Tetragonal Ti3TaCo4 from first principles

This crystal was modelled from Ti3VCo4 (P4/mmm) by replacing V by Ta.

Method
Structure relaxed by PBEsol in the program VASP. Relaxed separately: the machine-learned potential SevenNet-l3i5 and optPBE-vdW (VASP).

Computing times, on virtual CPUs of a shared Intel Xeon server
Method | k-points | One run
PBEsol (VASP) | 12×12×3 | not given
optPBE-vdW (VASP) | 12×12×3 | not given
r2SCAN (GPAW) | 12×12×3 | 2 min on 8 CPUs
SevenNet-l3i5 | n/a | under 1 s on 1 CPU
PBEsol+DMFT (w2dynamics) | 16×16×4 | not given
One run is the wall time to compute the 8-atom cell from scratch, at fixed geometry with those k-points, plus any analysis of its bands, orbitals and charges, which differs between methods. DMFT's k-points and times are for primitive cells, which can have fewer atoms, and one run covers its bands and all the iterations of its loop.

The properties listed below are for a state with no moment on Co. optPBE-vdW is a nonlocal van der Waals functional whose exchange was fitted to molecular dimers. The density of states is a broadened average over interpolated bands, and can be 20% or more from the value at the Fermi level itself. The k-mesh alone can make changes of about 3% in the density of states, so its trend here is hardly resolved.

Structure
The crystal is tetragonal (P4/mmm). Its primitive cell in POSCAR format:
Ti3TaCo4
1.0
0 -2.0486 2.0486
0 2.0486 2.0486
-12.202 0 0
Ti Ta Co
3 1 4
Direct
0 0 0
0 0 0.2435
0 0 0.7565
0 0 0.5
0.5 0.5 0.1198
0.5 0.5 0.8802
0.5 0.5 0.3537
0.5 0.5 0.6463

Properties
Property | Method and value
Formation energy (eV/atom) | PBEsol gives −0.353, SevenNet-l3i5 gives −0.350, optPBE-vdW gives −0.347
Volume per atom (Å³) | PBEsol gives 12.80, SevenNet-l3i5 gives 13.40, optPBE-vdW gives 13.36
Bulk modulus (GPa) | SevenNet-l3i5 gives 174
Density of states at E_F (states/eV per atom) | PBEsol gives 1.11, optPBE-vdW gives 1.19

It has no band gap in PBEsol, and the states at the Fermi level are mainly Co d and Ti d. Dynamical mean-field theory (PBEsol+DMFT in w2dynamics; U = 7.3 eV and J = 0.88 eV on Co d; U = 3.7 eV and J = 0.57 eV on Ti d) describes the paramagnet at 600 K. Such results depend on U and J. The paramagnet is a Fermi liquid. It has a mass enhancement of 1.5 and no large unscreened d moment.

Stability
At 0 K, SevenNet-l3i5 finds it unstable, with imaginary vibration at the zone centre (down to 26i cm⁻¹).